Computed properties of VTaO4 (F222)

This crystal was built from FeNbO4 (I-4m2) by replacing Nb by Ta, then replacing Fe by V.

We optimised the atoms and lattice with plane-wave r2SCAN, keeping the symmetry. For comparison we relaxed it with PBEsol and the machine-learned potential PET-OMat-S.

Computing times, on virtual CPUs of a shared Intel Xeon server
Method | k-points | One run
r2SCAN | 6×6×6 | 2.5 min on 2 CPUs
PBEsol | 6×6×6 | 2.7 min on 1 CPU
r2SCAN+rVV10 | 6×6×6 | 2.4 min on 1 CPU
HSE06 | 6×6×6 | 2.3 min on 8 CPUs
HISS | 6×6×6 | 2.4 min on 8 CPUs
PET-OMat-S | n/a | under 1 s on 1 CPU
PBEsol+DMFT (w2dynamics) | 14×14×14 | not given
One run is the wall time to compute the 12-atom cell from scratch, at fixed geometry with those k-points, plus any analysis of its bands, orbitals and charges, which differs between methods. DMFT's k-points and times are for primitive cells, which can have fewer atoms, and one run covers its bands and all the iterations of its loop.

To within 0.02 Å, the relaxed crystal has the higher symmetry I-4m2. In a test of crystals so near a higher symmetry, about one in twenty had stopped over 1 meV per atom short of its minimum. r2SCAN tends to overstate a metal's moments. r2SCAN often misses the gap of magnetic compounds like this one. The density of states is a broadened average over interpolated bands, and can be 20% or more from the value at the Fermi level itself. Bulk VTaO4 was computed with one antiparallel order, which can lower its symmetry. At its relaxed geometry under PBEsol, the parallel order ends about 100 meV per magnetic atom lower, so the moment, gap and stability given are not the ground state's.

Method | Formation energy (eV/atom) | Volume per atom (Å³) | Bulk modulus (GPa) | Density of states within 0.4 eV of E_F (states/eV per atom)
r2SCAN | −2.871 | 12.11 | n/a | 0.32
PBEsol | −2.590 | 11.77 | n/a | 0.59
PET-OMat-S | n/a | 12.78 | 172 | n/a

It has no band gap in r2SCAN, and the states at the Fermi level are mainly V d. Dynamical mean-field theory (PBEsol+DMFT in w2dynamics; U = 5.8 eV and J = 0.64 eV on V d; a static U of 8 eV on O p) describes the paramagnet at 600 K. Such results depend on U and J, and a gap is typically 0.6 eV off. The paramagnet is an insulator, whose states are 86% V d just below the gap and 53% just above. It has a gap of about 0.5 eV and unscreened d moments of up to 1.9 μB.

A sample of this composition has been made, with a cell that fits P42/mnm (quoted by Hiroi, 2015).

At 0 K, r2SCAN finds it unstable in this magnetic order, though PBEsol finds no imaginary vibration at the zone centre.

data_VTaO4
_symmetry_space_group_name_H-M 'F222'
_symmetry_Int_Tables_number 22
_cell_length_a 5.511
_cell_length_b 5.512
_cell_length_c 9.568
_cell_angle_alpha 90
_cell_angle_beta 90
_cell_angle_gamma 90
loop_
_atom_site_label
_atom_site_fract_x
_atom_site_fract_y
_atom_site_fract_z
O1 0 0 0.2178
O2 0.25 0.25 0.0412
V1 0 0 0
Ta1 0.25 0.25 0.25